Crystal record: Ba4Ni9In13 (P-6m2)

The starting structure is that of Sr4Au9In13 (P-6m2), with Au replaced by Ni, and Sr replaced by Ba.

Method
VASP relaxed the atoms and the lattice in PBE, with PBE PAW potentials (Ni_pv, In_d, Ba_sv_GW), a 520 eV cutoff, Gaussian smearing of 0.1 eV and 3×3×6 k-points along the computed cell's own vectors. The spins are collinear and spin–orbit coupling is left out, so no moment has an orbital part. An atom's moment is the part within a sphere round it, so the atoms' moments needn't add up to the cell's.

Computing times, on virtual CPUs of a shared Intel Xeon server
Method | k-points | Work | Runs | Total CPU time
PBE (VASP) | 3×3×6 | 1 cell of 26 atoms, relaxed | 4 | 15 h
A total includes any relaxation, mostly from another method's geometry, and further runs for band edges, spin states, other properties or references, whose cells and meshes can differ.

The PBE formation energy is against the pure elements, each relaxed by the same method, and has no fitted corrections. In a test on known compounds, such values lay typically 0.05 eV per atom from measured enthalpies, and over 0.18 in one case of ten. It doesn't show whether the crystal is stable against other compounds.

Structure
The crystal is hexagonal, P-6m2 (No. 187), with a = 12.215 Å, c = 4.453 Å. These and the sites are of the conventional cell, and the computed one has 26 atoms.

Element | Site | Position | Spin moment in PBE (μB)
Ni | 3j | 0.1256, 0.2512, 0 | 0.00
Ni | 3j | 0.5263, 0.2632, 0 | 0.00
Ni | 3k | 0.0799, 0.5399, 1/2 | 0.00
In | 6l | 0.0041, 0.3809, 0 | 0.00
In | 3k | 0.5841, 0.1682, 1/2 | 0.00
In | 3k | 0.1994, 0.3987, 1/2 | 0.00
In | 1a | 0, 0, 0 | 0.00
Ba | 3k | 0.2580, 0.1290, 1/2 | 0.00
Ba | 1c | 1/3, 2/3, 0 | 0.00

Results
Property | Method and value
Net spin moment of the 26-atom cell | PBE gives 0.00 μB
Formation energy | PBE gives −0.219 eV/atom
Volume | PBE gives 22.13 Å³ per atom

In PBE the state given has no atom with a moment of 0.1 μB or more, and no gap or one of under 0.1 eV. Its spins started with sizes of 1.5 μB on Ni. The crystal was first relaxed from a start with parallel spins, and two other patterns of signs were then tried at that geometry. Both ended with much the same moments as the first. An order that wasn't tried may lie lower. The relaxation kept the symmetry of the atoms and their starting spins. Any distortions of under 0.02 Å were then averaged out.